Relaxed structures: NaCN

In NaCN, a fraction x of the Na atoms was replaced by K. Every composition used one cell of 12 atoms with 4 of these sites, and the atoms and the lattice relaxed.

NaCN (Pmmn), relaxed in vdW-DF3-opt1 (Quantum ESPRESSO):
{"group": "Pmmn", "origin": 2, "cell": {"a": 3.565, "b": 5.355, "c": 4.846}, "sites": [["C", "2b", 0.25, 0.75, 0.3806], ["N", "2b", 0.25, 0.75, 0.1369], ["Na", "2a", 0.25, 0.25, 0.2152]]}

NaCN (Pmmn), relaxed in LDA (SIESTA):
{"group": "Pmmn", "origin": 2, "cell": {"a": 3.461, "b": 5.169, "c": 4.794}, "sites": [["C", "2b", 0.25, 0.75, 0.3855], ["N", "2b", 0.25, 0.75, 0.136], ["Na", "2a", 0.25, 0.25, 0.2151]]}

KNa3C4N4 (Fmm2), relaxed in PBEsol (our DFT code):
{"group": "Fmm2", "cell": {"a": 7.533, "b": 11.324, "c": 9.704}, "sites": [["C", "8c", 0, 0.2446, 0.3142], ["C", "8d", 0.217, 0, 0.1832], ["K", "4a", 0, 0, 0.8825], ["N", "8c", 0, 0.2425, 0.4354], ["N", "8d", 0.2244, 0, 0.5709], ["Na", "4a", 0, 0, 0.3893], ["Na", "8b", 0.25, 0.25, 0.1104]]}

KNa3C4N4 (Fmm2), relaxed in vdW-DF3-opt1 (Quantum ESPRESSO):
{"group": "Fmm2", "cell": {"a": 7.472, "b": 11.152, "c": 9.693}, "sites": [["C", "8c", 0, 0.2442, 0.3118], ["C", "8d", 0.217, 0, 0.1856], ["K", "4a", 0, 0, 0.8842], ["N", "8c", 0, 0.2416, 0.4337], ["N", "8d", 0.2247, 0, 0.5724], ["Na", "4a", 0, 0, 0.3916], ["Na", "8b", 0.25, 0.25, 0.1086]]}

KNa3C4N4 (Fmm2), relaxed in LDA (SIESTA):
{"group": "Fmm2", "cell": {"a": 7.28, "b": 10.841, "c": 9.559}, "sites": [["C", "8c", 0, 0.2422, 0.309], ["C", "8d", 0.2114, 0, 0.1878], ["K", "4a", 0, 0, 0.8825], ["N", "8c", 0, 0.2399, 0.4343], ["N", "8d", 0.2256, 0, 0.5721], ["Na", "4a", 0, 0, 0.394], ["Na", "8b", 0.25, 0.25, 0.1086]]}

KNaC2N2 (C2/c), relaxed in PBEsol (our DFT code) (doubtful: two programs disagree under PBEsol):
{"group": "C2/c", "cell": {"a": 8.08, "b": 9.411, "c": 7.147, "beta": 124.13}, "sites": [["C", "8f", 0.2153, 0.3198, 0.7533], ["K", "4e", 0, 0.3819, 0.25], ["N", "8f", 0.2139, 0.0708, 0.2458], ["Na", "4e", 0, 0.1139, 0.75]]}

KNaC2N2 (C2/c), relaxed in vdW-DF3-opt1 (Quantum ESPRESSO):
{"group": "C2/c", "cell": {"a": 7.962, "b": 9.444, "c": 6.952, "beta": 123.83}, "sites": [["C", "8f", 0.2161, 0.3165, 0.7558], ["K", "4e", 0, 0.3828, 0.25], ["N", "8f", 0.2134, 0.0722, 0.2381], ["Na", "4e", 0, 0.11, 0.75]]}

KNaC2N2 (C2/c), relaxed in LDA (SIESTA) (doubtful: it relaxed to a cell whose proportions differ from the given one's by over 8%):
{"group": "C2/c", "cell": {"a": 7.773, "b": 9.317, "c": 6.725, "beta": 123.19}, "sites": [["C", "8f", 0.2138, 0.3149, 0.7587], ["K", "4e", 0, 0.3801, 0.25], ["N", "8f", 0.2122, 0.0706, 0.2319], ["Na", "4e", 0, 0.1083, 0.75]]}

K3NaC4N4 (Fmm2), relaxed in PBEsol (our DFT code):
{"group": "Fmm2", "cell": {"a": 8.19, "b": 12.139, "c": 9.893}, "sites": [["C", "8c", 0, 0.2411, 0.8266], ["C", "8d", 0.2085, 0, 0.1795], ["K", "4a", 0, 0, 0.8671], ["K", "8b", 0.25, 0.25, 0.114], ["N", "8c", 0, 0.2121, 0.4305], ["N", "8d", 0.2411, 0, 0.5681], ["Na", "4a", 0, 0, 0.3956]]}

K3NaC4N4 (Fmm2), relaxed in vdW-DF3-opt1 (Quantum ESPRESSO):
{"group": "Fmm2", "cell": {"a": 8.056, "b": 11.894, "c": 9.918}, "sites": [["C", "8c", 0, 0.2429, 0.8219], ["C", "8d", 0.21, 0, 0.1825], ["K", "4a", 0, 0, 0.8715], ["K", "8b", 0.25, 0.25, 0.1117], ["N", "8c", 0, 0.2144, 0.4292], ["N", "8d", 0.2407, 0, 0.5702], ["Na", "4a", 0, 0, 0.3976]]}

K3NaC4N4 (Fmm2), relaxed in LDA (SIESTA):
{"group": "Fmm2", "cell": {"a": 7.943, "b": 11.765, "c": 9.631}, "sites": [["C", "8c", 0, 0.2394, 0.8248], ["C", "8d", 0.2034, 0, 0.1828], ["K", "4a", 0, 0, 0.8658], ["K", "8b", 0.25, 0.25, 0.1122], ["N", "8c", 0, 0.2082, 0.4311], ["N", "8d", 0.2404, 0, 0.5672], ["Na", "4a", 0, 0, 0.3979]]}

KCN (Pmmn), relaxed in r2SCAN (our DFT code):
{"group": "Pmmn", "origin": 2, "cell": {"a": 4.199, "b": 6.082, "c": 5.303}, "sites": [["C", "2b", 0.25, 0.75, 0.3596], ["K", "2a", 0.25, 0.25, 0.2244], ["N", "2b", 0.25, 0.75, 0.1391]]}

KCN (Pmmn), relaxed in vdW-DF3-opt1 (Quantum ESPRESSO):
{"group": "Pmmn", "origin": 2, "cell": {"a": 4.076, "b": 5.955, "c": 5.261}, "sites": [["C", "2b", 0.25, 0.75, 0.3673], ["K", "2a", 0.25, 0.25, 0.222], ["N", "2b", 0.25, 0.75, 0.1427]]}

KCN (Pmmn), relaxed in LDA (SIESTA):
{"group": "Pmmn", "origin": 2, "cell": {"a": 4.011, "b": 5.841, "c": 5.183}, "sites": [["C", "2b", 0.25, 0.75, 0.3648], ["K", "2a", 0.25, 0.25, 0.2243], ["N", "2b", 0.25, 0.75, 0.1337]]}
